Hg4Br5ClI2 (Fmm2)

Hg4Br5ClI2 was built from Hg2Br3I (Pmm2) by replacing 16.7% of the Br by Cl in an ordered pattern.

How was it computed?
Our DFT code relaxed the cell in r2SCAN+D3(BJ), with our DFT code's soft PAW datasets, plane waves to 500 eV, Gaussian smearing of 0.02 eV. That geometry also served for G0W0@r2SCAN (VASP). A copy was also relaxed with rVV10 (our DFT code).

Computing times, on virtual CPUs of a shared AMD EPYC server
Method | k-points | One run
r2SCAN+D3(BJ) (our DFT code) | 4×4×4 | 2.1 min on 1 CPU
rVV10 (our DFT code) | 4×4×4 | 84 s on 1 CPU
r2SCAN+D4 (VASP) | 4×4×4 | not given
HISS (our DFT code) | 3×3×3 | 80 s on 2 CPUs
HSE06+D3(BJ) (our DFT code) | 3×3×3 | 1.9 min on 2 CPUs
G0W0@r2SCAN (VASP) | 2×2×2 | not given
evGW0@r2SCAN (VASP) | 2×2×2 | not given
One run is the wall time to compute the 12-atom cell from scratch, at fixed geometry with those k-points, plus any analysis of its bands, orbitals and charges, which differs between methods. Semilocal runs correct the energies, forces and stresses of HSE06+D3(BJ) (our DFT code) for a coarse k-mesh, and a single run's time leaves them out.

The G0W0@r2SCAN gap is rough, as its basis and k-mesh aren't fully converged. Spin-orbit coupling is left out of the properties listed below, though the crystal holds Hg and I. The formation energy's elemental references include the Br2 molecule and the I2 molecule.

Where are the atoms?
The crystal is orthorhombic, Fmm2 (No. 42), with a = 8.448 Å, b = 8.657 Å, c = 22.463 Å. Its sites are Cl 4a (0, 0, 0.5717); Br 4a (0, 0, 0.0780), 8b (1/4, 1/4, 0.1731), 8b (1/4, 1/4, 0.4397); I 4a (0, 0, 0.3243), 4a (0, 0, 0.8244); Hg 8c (0, 0.250, 0.2454), 8d (0.251, 0, 0.0085).

What does the calculation predict?
Method | Band gap (eV) | Formation energy (eV/atom) | Volume per atom (Å³) | Harmonic-mean electron mass (m_e)
r2SCAN+D3(BJ) | 1.31 | −0.675 | 34.23 | 0.247
G0W0@r2SCAN | 2.49 | n/a | n/a | n/a
rVV10 | 0.62 | −0.629 | 34.56 | 0.171

In r2SCAN+D3(BJ) the gap is direct in this ordered cell; the valence edge is mainly I p and Br p; the conduction edge is mainly Hg s and Br p. The self-consistent evGW0@r2SCAN in the program VASP gives a band gap of 2.62 eV. The machine-learned potential PET-OMAD-S+D3(BJ) disagrees on the volume per atom, giving 31.30 Å³.

What is known of its stability?
At 0 K, r2SCAN+D3(BJ) finds a vibration that is very soft or unstable.